MnPC (Pmm2)

MnPC was derived from ReBC (Pmm2; itself made from RuB2 by substitution) by replacing B by P, then replacing Re by Mn.

PBE: plane-wave DFT (Quantum ESPRESSO), gave the structure
MACE-MPA-0: machine-learned potential, relaxed for itself
revTPSS: meta-GGA DFT (VASP), at the PBE geometry

Computing times, on virtual CPUs of a shared server
Method | k-points | One run
PBE (Quantum ESPRESSO) | 14×8×7 | 2.1 min on 8 CPUs
revTPSS (VASP) | 14×8×7 | not given
MACE-MPA-0 | n/a | under 1 s on 1 CPU
One run is the wall time to compute the 6-atom cell from scratch, at fixed geometry with those k-points, plus any analysis of its bands, orbitals and charges, which differs between methods.

A machine-learned potential finds that this structure, once disturbed, distorts and gains at least 169 meV per atom. The density of states is a broadened average over interpolated bands, and can be 20% or more from the value at the Fermi level itself. The formation energy's elemental references include diamond-cubic C, antiferromagnetic fcc Mn and orthorhombic P. Bulk MnPC was computed with parallel spins. At its relaxed geometry under PBE, one antiparallel start ends within 15 meV per magnetic atom, so the true order is left open.

data_MnPC
_symmetry_space_group_name_H-M 'Pmm2'
_symmetry_Int_Tables_number 25
_cell_length_a 2.85
_cell_length_b 4.866
_cell_length_c 4.633
_cell_angle_alpha 90
_cell_angle_beta 90
_cell_angle_gamma 90
loop_
_atom_site_label
_atom_site_fract_x
_atom_site_fract_y
_atom_site_fract_z
P1 0 0.2298 0.3903
C1 0.5 0.3379 0.6236
Mn1 0 0 0.9424
Mn2 0.5 0.5 0.0298

Property | Method and value
Formation energy (eV/atom) | PBE gives 0.528, MACE-MPA-0 gives 0.330
Spin moment per atom (μB) | PBE gives 0.96, revTPSS gives 1.01
Volume per atom (Å³) | PBE gives 10.71, MACE-MPA-0 gives 10.01
Density of states at E_F (states/eV per atom) | PBE gives 0.49, revTPSS gives 0.42

It has no band gap in PBE, and the states at the Fermi level are mainly Mn d.

At 0 K, MACE-MPA-0 finds it unstable against strain. In PBE it is unstable against its elements.